Tetragonal FeCo2Pt3 from first principles

The starting structure is that of CoPt (P4/mmm), with 1/3 of the Co replaced by Fe in one ordered arrangement.

PBEsol: plane-wave DFT (VASP), gave the structure
MACE-MPA-0: machine-learned potential, relaxed for itself

Computing times, on virtual CPUs of a shared server
Method | k-points | One run
PBEsol (VASP) | 13×13×3 | 4.3 min on 1 CPU
MACE-MPA-0 | n/a | under 1 s on 1 CPU
One run is the wall time to compute the 6-atom cell from scratch, at fixed geometry with those k-points, plus any analysis of its bands, orbitals and charges, which differs between methods.

The density of states is a broadened average over interpolated bands, and can be 20% or more from the value at the Fermi level itself. Bulk FeCo2Pt3 was computed with parallel spins. At its relaxed geometry under PBEsol, the lower of two antiparallel starts ends about 15 meV per magnetic atom higher, and no other order was tried.

Tetragonal, P4/mmm (No. 123), with a = 2.663 Å, c = 11.065 Å
Fe 1a (0, 0, 0)
Co 2g (0, 0, 0.3348)
Pt 2h (1/2, 1/2, 0.1691), 1d (1/2, 1/2, 1/2)

Property | Method and value
Formation energy (eV/atom) | PBEsol gives −0.115, MACE-MPA-0 gives −0.127
Spin moment per atom (μB) | PBEsol gives 1.26
Volume per atom (Å³) | PBEsol gives 13.08, MACE-MPA-0 gives 13.72
Bulk modulus (GPa) | PBEsol gives 246, MACE-MPA-0 gives 225
Density of states at E_F (states/eV per atom) | PBEsol gives 1.03
Shear modulus (GPa) | PBEsol gives 119, MACE-MPA-0 gives 103
Highest phonon at Γ (cm⁻¹) | PBEsol gives 263, MACE-MPA-0 gives 236

It has no band gap in PBEsol, and the states at the Fermi level are mainly Co d and Pt d. The force field EAM disagrees on the shear modulus, giving 63 GPa. Local-orbital PBE in the program CP2K has no result, as it didn't converge within the allowed steps.

At 0 K, PBEsol finds no imaginary vibration at the zone centre.